Tetragonal Ba3Ti2S6 from first principles

This crystal was built from Ba3Mn2S6 (I4/mmm) by replacing Mn by Ti.

Our DFT code relaxed the cell in r2SCAN, with our DFT code's soft PAW datasets, plane waves to 500 eV, Gaussian smearing of 0.1 eV. A copy was also relaxed with PBEsol (our DFT code).

Computing times, on virtual CPUs of a shared AMD EPYC server
Method | k-points | One run
r2SCAN (our DFT code) | 7×7×7 | 2.1 min on 1 CPU
PBEsol (our DFT code) | 7×7×7 | 82 s on 1 CPU
r2SCAN (our DFT code, second run) | 7×7×7 | 81 s on 1 CPU
PBEsol+DMFT (w2dynamics) | 8×8×8 | not given
One run is the wall time to compute the 11-atom cell from scratch, at fixed geometry with those k-points, plus any analysis of its bands, orbitals and charges, which differs between methods. DMFT's k-points and times are for primitive cells, which can have fewer atoms, and one run covers its bands and all the iterations of its loop.

r2SCAN: This metal's phonons change too much with the k-mesh or smearing to give. r2SCAN tends to overstate a metal's moments. The formation energy's elemental references include the S8 molecule. Bulk Ba3Ti2S6 was computed with parallel spins. At its relaxed geometry under PBEsol, the lower of two antiparallel starts ends within 15 meV per magnetic atom, so the true order is left open. That test may not hold for r2SCAN, which finds much larger moments.

The crystal is tetragonal (I4/mmm). Its primitive cell in fractional coordinates:
a, b, c = 4.786, 4.786, 12.859 Å; α, β, γ = 100.72°, 79.28°, 90°
S 0.3039 0.6961 0.3922
S 0.6961 0.3039 0.6078
S 0.5852 0.9148 0.8296
S 0.4148 0.0852 0.1704
S 0.0852 0.4148 0.8296
S 0.9148 0.5852 0.1704
Ti 0.3977 0.6023 0.2045
Ti 0.6023 0.3977 0.7955
Ba 0 0 0
Ba 0.1769 0.8231 0.6463
Ba 0.8231 0.1769 0.3537

Method | Formation energy (eV/atom) | Spin moment per atom (μB) | Volume per atom (Å³)
r2SCAN | −2.062 | 0.14 | 25.84
PBEsol | −1.852 | 0.03 | 24.55

It has no band gap in r2SCAN, and the states at the Fermi level are mainly Ti d. The hybrid HSE06 in our DFT code has no result, as its electronic state failed the program's own checks. The hybrid HSE06 in the program VASP has no result, as it failed a test of convergence. Dynamical mean-field theory (PBEsol+DMFT in w2dynamics; U = 3.7 eV and J = 0.57 eV on Ti d; a static U of 3 eV on S p) describes the paramagnet at 600 K. Such results depend on U and J, and some true Mott insulators stay metals. The paramagnet is a Fermi liquid. It has a mass enhancement of 1.5 and no large unscreened d moment.

At 0 K, r2SCAN finds it unstable, with imaginary vibration at the zone centre (down to 49i cm⁻¹).